Relaxed structures: CuS

In CuS, every Cu atom was replaced by Co or Zn. Each began in the structure of CuS, and the atoms and the lattice relaxed within its symmetry.

CoS (P63/mmc), unstable to distortion according to a learned potential, relaxed in r2SCAN (VASP):
{"group": "P6_3/mmc", "cell": {"a": 3.53, "c": 16.255}, "sites": [["Co", "2d", "1/3", "2/3", 0.75], ["Co", "4f", "1/3", "2/3", 0.1196], ["S", "2c", "1/3", "2/3", 0.25], ["S", "4e", 0, 0, 0.073]]}

ZnS (P63/mmc), unstable to distortion according to a learned potential, relaxed in r2SCAN (VASP):
{"group": "P6_3/mmc", "cell": {"a": 3.864, "c": 21.811}, "sites": [["S", "2c", "1/3", "2/3", 0.25], ["S", "4e", 0, 0, 0.0985], ["Zn", "2d", "1/3", "2/3", 0.75], ["Zn", "4f", "1/3", "2/3", 0.1099]]}
